Relaxed structures: GaBAs2

In GaBAs2, one Ga atom in 16 was replaced by Be, Si or Hg. All runs used one cell of 64 atoms, in which the atoms and the lattice relaxed.

GaBAs2 (I-42d), relaxed in r2SCAN+D4:
{"group": "I-42d", "cell": {"a": 5.251, "c": 10.165}, "sites": [["As", "8d", 0.1982, 0.75, 0.125], ["B", "4a", 0, 0, 0], ["Ga", "4b", 0, 0, 0.5]]}

Be substituting for Ga in GaBAs2 (I-42d), 1 in 16, relaxed in r2SCAN:
{"group": "I-4", "cell": {"a": 10.501, "c": 20.387}, "sites": [["As", "8g", 0.099, 0.3738, 0.1871], ["As", "8g", 0.0992, 0.8751, 0.6873], ["As", "8g", 0.0995, 0.8754, 0.1872], ["As", "8g", 0.1002, 0.3755, 0.6871], ["As", "8g", 0.1166, 0.1434, 0.0582], ["As", "8g", 0.1248, 0.6515, 0.0625], ["As", "8g", 0.1256, 0.6505, 0.5626], ["As", "8g", 0.1263, 0.152, 0.5623], ["B", "2c", 0, 0.5, 0.25], ["B", "2d", 0, 0.5, 0.75], ["B", "4e", 0, 0, 0.2499], ["B", "8g", 0.0003, 0.2502, 0.6249], ["B", "8g", 0.0011, 0.2475, 0.1239], ["B", "8g", 0.2474, 0.2476, 0.0004], ["Be", "2a", 0, 0, 0], ["Ga", "2b", 0, 0, 0.5], ["Ga", "4f", 0, 0.5, 0], ["Ga", "8g", 0.0002, 0.7495, 0.3752], ["Ga", "8g", 0.0023, 0.7529, 0.8768], ["Ga", "8g", 0.2497, 0.2499, 0.75]]}

Be substituting for Ga in GaBAs2 (I-42d), 1 in 16, relaxed in PBEsol:
{"group": "I-4", "cell": {"a": 10.472, "c": 20.288}, "sites": [["As", "8g", 0.0978, 0.3737, 0.1871], ["As", "8g", 0.0981, 0.8751, 0.6874], ["As", "8g", 0.0985, 0.8754, 0.1872], ["As", "8g", 0.0992, 0.3757, 0.687], ["As", "8g", 0.1158, 0.144, 0.0578], ["As", "8g", 0.1248, 0.6526, 0.0626], ["As", "8g", 0.1258, 0.6515, 0.5626], ["As", "8g", 0.1264, 0.1532, 0.5623], ["B", "2c", 0, 0.5, 0.25], ["B", "2d", 0, 0.5, 0.75], ["B", "4e", 0, 0, 0.2499], ["B", "8g", 0.0002, 0.2503, 0.6249], ["B", "8g", 0.0011, 0.2474, 0.1239], ["B", "8g", 0.2472, 0.2474, 0.0005], ["Be", "2a", 0, 0, 0], ["Ga", "2b", 0, 0, 0.5], ["Ga", "4f", 0, 0.5, 0], ["Ga", "8g", 0.0003, 0.7496, 0.3752], ["Ga", "8g", 0.0026, 0.7531, 0.877], ["Ga", "8g", 0.2497, 0.2499, 0.7501]]}

Si substituting for Ga in GaBAs2 (I-42d), 1 in 16, relaxed in r2SCAN:
{"group": "I-4", "cell": {"a": 10.565, "c": 20.255}, "sites": [["As", "8g", 0.0985, 0.8752, 0.6872], ["As", "8g", 0.0986, 0.3738, 0.1872], ["As", "8g", 0.0992, 0.875, 0.1879], ["As", "8g", 0.0994, 0.3749, 0.6873], ["As", "8g", 0.1241, 0.1492, 0.0616], ["As", "8g", 0.1243, 0.6514, 0.5625], ["As", "8g", 0.1251, 0.6508, 0.0628], ["As", "8g", 0.1264, 0.1521, 0.5624], ["B", "2c", 0, 0.5, 0.25], ["B", "2d", 0, 0.5, 0.75], ["B", "4e", 0, 0, 0.2502], ["B", "8g", 0.0006, 0.2498, 0.6248], ["B", "8g", 0.0018, 0.7512, 0.1247], ["B", "8g", 0.2494, 0.7501, 0.001], ["Ga", "2b", 0, 0, 0.5], ["Ga", "4f", 0, 0.5, 0.0002], ["Ga", "8g", 0.0005, 0.75, 0.3749], ["Ga", "8g", 0.002, 0.2507, 0.8748], ["Ga", "8g", 0.2494, 0.2494, 0.25], ["Si", "2a", 0, 0, 0]]}

Si substituting for Ga in GaBAs2 (I-42d), 1 in 16, relaxed in PBEsol:
{"group": "I-4", "cell": {"a": 10.54, "c": 20.147}, "sites": [["As", "8g", 0.0974, 0.8751, 0.6872], ["As", "8g", 0.0975, 0.3739, 0.1872], ["As", "8g", 0.098, 0.875, 0.1879], ["As", "8g", 0.0983, 0.3748, 0.6873], ["As", "8g", 0.1242, 0.6525, 0.5624], ["As", "8g", 0.1243, 0.1504, 0.0618], ["As", "8g", 0.1251, 0.6519, 0.0628], ["As", "8g", 0.1264, 0.1532, 0.5625], ["B", "2c", 0, 0.5, 0.25], ["B", "2d", 0, 0.5, 0.75], ["B", "4e", 0, 0, 0.2502], ["B", "8g", 0.0006, 0.2498, 0.6249], ["B", "8g", 0.0015, 0.7513, 0.1247], ["B", "8g", 0.2493, 0.7503, 0.001], ["Ga", "2b", 0, 0, 0.5], ["Ga", "4f", 0, 0.5, 0.0002], ["Ga", "8g", 0.0004, 0.75, 0.3748], ["Ga", "8g", 0.0021, 0.2507, 0.8748], ["Ga", "8g", 0.2494, 0.2494, 0.25], ["Si", "2a", 0, 0, 0]]}

Hg substituting for Ga in GaBAs2 (I-42d), 1 in 16, relaxed in r2SCAN:
{"group": "I-4", "cell": {"a": 10.578, "c": 20.394}, "sites": [["As", "8g", 0.0983, 0.8749, 0.1868], ["As", "8g", 0.0987, 0.3753, 0.6877], ["As", "8g", 0.0994, 0.8747, 0.6879], ["As", "8g", 0.0996, 0.3765, 0.188], ["As", "8g", 0.1227, 0.149, 0.5628], ["As", "8g", 0.1251, 0.6511, 0.5626], ["As", "8g", 0.1252, 0.6506, 0.062], ["As", "8g", 0.131, 0.1583, 0.0645], ["B", "2c", 0, 0.5, 0.25], ["B", "2d", 0, 0.5, 0.75], ["B", "4e", 0, 0, 0.2497], ["B", "8g", 0.0004, 0.7499, 0.6253], ["B", "8g", 0.0015, 0.2521, 0.1252], ["B", "8g", 0.247, 0.7525, 0.4993], ["Ga", "2b", 0, 0, 0.5], ["Ga", "4f", 0, 0.5, 0.5003], ["Ga", "8g", 0.0006, 0.2498, 0.3751], ["Ga", "8g", 0.0011, 0.7508, 0.8754], ["Ga", "8g", 0.2493, 0.2494, 0.75], ["Hg", "2a", 0, 0, 0]]}

Hg substituting for Ga in GaBAs2 (I-42d), 1 in 16, relaxed in PBEsol:
{"group": "I-4", "cell": {"a": 10.549, "c": 20.289}, "sites": [["As", "8g", 0.0973, 0.8749, 0.1868], ["As", "8g", 0.0977, 0.3753, 0.6876], ["As", "8g", 0.0984, 0.8747, 0.6879], ["As", "8g", 0.0985, 0.3764, 0.188], ["As", "8g", 0.1228, 0.1502, 0.5628], ["As", "8g", 0.1252, 0.6521, 0.5626], ["As", "8g", 0.1252, 0.6518, 0.0621], ["As", "8g", 0.1306, 0.159, 0.0643], ["B", "2c", 0, 0.5, 0.25], ["B", "2d", 0, 0.5, 0.75], ["B", "4e", 0, 0, 0.2497], ["B", "8g", 0.0003, 0.7499, 0.6253], ["B", "8g", 0.0013, 0.252, 0.1252], ["B", "8g", 0.2471, 0.7525, 0.4994], ["Ga", "2b", 0, 0, 0.5], ["Ga", "4f", 0, 0.5, 0.5003], ["Ga", "8g", 0.0005, 0.2498, 0.3751], ["Ga", "8g", 0.0011, 0.7509, 0.8755], ["Ga", "8g", 0.2493, 0.2494, 0.75], ["Hg", "2a", 0, 0, 0]]}

Hg substituting for Ga in GaBAs2 (I-42d), 1 in 16, relaxed in r2SCAN+D4:
{"group": "I-4", "cell": {"a": 10.539, "c": 20.309}, "sites": [["As", "8g", 0.0983, 0.8749, 0.1868], ["As", "8g", 0.0987, 0.3753, 0.6877], ["As", "8g", 0.0994, 0.8747, 0.6879], ["As", "8g", 0.0995, 0.3765, 0.188], ["As", "8g", 0.1227, 0.1491, 0.5628], ["As", "8g", 0.1251, 0.6511, 0.5626], ["As", "8g", 0.1252, 0.6507, 0.062], ["As", "8g", 0.1311, 0.1584, 0.0645], ["B", "2c", 0, 0.5, 0.25], ["B", "2d", 0, 0.5, 0.75], ["B", "4e", 0, 0, 0.2497], ["B", "8g", 0.0004, 0.7499, 0.6253], ["B", "8g", 0.0015, 0.2521, 0.1252], ["B", "8g", 0.2469, 0.7525, 0.4993], ["Ga", "2b", 0, 0, 0.5], ["Ga", "4f", 0, 0.5, 0.5003], ["Ga", "8g", 0.0006, 0.2498, 0.3751], ["Ga", "8g", 0.001, 0.7508, 0.8754], ["Ga", "8g", 0.2493, 0.2494, 0.75], ["Hg", "2a", 0, 0, 0]]}
